CaSmCoO4 (Cmc21)

The starting structure is Materials Project mp-1227147.

Method
VASP relaxed the atoms and the lattice in PBE+U, with PBE PAW potentials (O, Ca_pv, Co, Sm_3), a 520 eV cutoff, Gaussian smearing of 0.05 eV, U = 3.32 eV on Co d and 5×5×4 k-points along the computed cell's own vectors. r2SCAN was run once at that geometry, with no U, from the same starting spins. The spins are collinear and spin–orbit coupling is left out, so no moment has an orbital part. An atom's moment is the part within a sphere round it, so the atoms' moments needn't add up to the cell's.

Computing times, on virtual CPUs of a shared Intel Xeon server
Method | k-points | Work | Runs | Total CPU time
PBE+U (VASP) | 5×5×4 | 1 cell of 14 atoms, relaxed | 16 | 33 h
r2SCAN (VASP) | 5×5×4 | 1 cell of 14 atoms, fixed geometry | 1 | 29 min
A total includes any relaxation, mostly from another method's geometry, and further runs for band edges, spin states, other properties or references, whose cells and meshes can differ.

The 4f electrons of Sm are frozen in the core, as in Sm³⁺, so no computed moment includes theirs. By Hund's rules the free ion has 0.71 μB, from spin and orbit together, and a crystal's field can lower that. The PBE+U formation energy is against the pure elements, each relaxed by the same method but with no U on Co. It includes the fitted corrections of Wang et al. (2021) that the Materials Project uses: −0.687 eV for each O and −1.638 eV for each Co. In a test on known compounds, such values lay typically 0.05 eV per atom from measured enthalpies, and over 0.18 in one case of ten. It doesn't show whether the crystal is stable against other compounds.

Results
Property | Method and value
Net spin moment of the 14-atom cell, without the 4f electrons of Sm | PBE+U gives 0.00 μB, r2SCAN gives 0.00 μB
Formation energy | PBE+U gives −2.784 eV/atom
Volume | PBE+U gives 11.89 Å³ per atom

In PBE+U the state given has no atom with a moment of 0.1 μB or more, and a gap at the computed k-points. Its spins started with sizes of 0.6 μB on Co. The crystal was first relaxed from a start with parallel spins, and two other patterns of signs were then tried at that geometry. Both ended with much the same moments as the first. An order that wasn't tried may lie lower. The same was done from high starting moments on Co, which ended 4 meV per atom higher, with up to 2.1 μB on Co. The relaxation kept the symmetry of the atoms and their starting spins. Any distortions of under 0.02 Å were then averaged out.

Structure
The crystal is orthorhombic (Cmc21). Its 14-atom cell in JSON:
{"lattice_angstrom": [[2.6156, -5.8806, 0.0], [2.6156, 5.8806, 0.0], [0.0, 0.0, 5.4118]], "species": ["O", "O", "O", "O", "O", "O", "O", "O", "Ca", "Ca", "Co", "Co", "Sm", "Sm"], "fractional": [[0.9818, 0.5244, 0.7534], [0.0182, 0.4756, 0.2534], [0.5244, 0.9818, 0.2534], [0.4756, 0.0182, 0.7534], [0.0867, 0.9133, 0.4501], [0.4204, 0.5796, 0.5494], [0.9133, 0.0867, 0.9501], [0.5796, 0.4204, 0.0494], [0.8956, 0.1044, 0.5118], [0.1044, 0.8956, 0.0118], [0.2503, 0.7497, 0.4983], [0.7497, 0.2503, 0.9983], [0.6135, 0.3865, 0.4834], [0.3865, 0.6135, 0.9834]]}

Spin moments in μB, without the 4f electrons of Sm, in the same order of atoms:
PBE+U: 0.00 0.00 0.00 0.00 0.00 0.00 0.00 0.00 0.00 0.00 0.00 0.00 0.00 0.00
r2SCAN: 0.00 0.00 0.00 0.00 0.00 0.00 0.00 0.00 0.00 0.00 0.00 0.00 0.00 0.00